Ca4CdAs (P4/mmm)

This crystal was derived from Ca4SnAs (P4/mmm) by replacing Sn by Cd.

How was it computed?
r2SCAN: meta-GGA DFT, gave the structure
PBEsol: plane-wave DFT, relaxed for itself

Computing times, on virtual CPUs of a shared AMD EPYC server
Method | k-points | One run
r2SCAN | 7×7×5 | 37 s on 1 CPU
PBEsol | 7×7×5 | 22 s on 1 CPU
r2SCAN+D3(BJ) | 7×7×5 | 75 s on 1 CPU
HSE06 | 6×6×4 | 45 s on 4 CPUs
HISS | 6×6×4 | 43 s on 4 CPUs
One run is the wall time to compute the 6-atom cell from scratch, at fixed geometry with those k-points, plus any analysis of its bands, orbitals and charges, which differs between methods.

The plasma energy is the unscreened one, from the bands' slopes on the Fermi surface, which was sampled on a fine grid of its own, and not on the k-mesh. It is not the plasmon's energy, which is shifted by transitions between bands. Among metals that have been measured, Drude fits to optical data mostly come within 10% of such values for simple and noble metals. They are up to about 40% lower for transition metals and their compounds, and lower still for strongly correlated ones. The mean over directions is a root mean square, and can be far from the value in any one direction: here the values in the basal plane and along c differ by a factor of up to 2.2. The resistivity is only the part that phonons cause in a perfect, ordered crystal, by the Boltzmann equation with harmonic phonons and no thermal expansion. In tests, half of 74 compounds measured 1.1 to 2 times r2SCAN's value, or 1.2 to 2.1 times PBEsol's, in part from their defects. A quarter measured more, carbides often several times as much, and a few about a third less than was computed. The mean over directions is the inverse of the mean conductivity, and is near a polycrystal's value.

Where are the atoms?
The crystal is tetragonal (P4/mmm). Its primitive cell in JSON:
{"lattice_angstrom": [[5.1207, 0.0, 0.0], [0.0, 5.1207, 0.0], [0.0, 0.0, 7.4142]], "species": ["Ca", "Ca", "Ca", "Ca", "As", "Cd"], "fractional": [[0.0, 0.5, 0.2583], [0.0, 0.5, 0.7417], [0.5, 0.0, 0.2583], [0.5, 0.0, 0.7417], [0.5, 0.5, 0.5], [0.0, 0.0, 0.0]]}

What is known of its stability?
At 0 K, r2SCAN finds no imaginary vibration in a supercell of 48 atoms.

What does the calculation predict?
Method | Formation energy (eV/atom) | Volume per atom (Å³) | Resistivity from phonons at 300 K (mean over directions), in μΩ cm | Drude plasma energy (mean over directions), in eV
r2SCAN | −0.628 | 32.40 | 30.9 | 2.71
PBEsol | −0.527 | 31.41 | 26.3 | 2.69

It has no band gap in r2SCAN. It has none in HSE06 or HISS either.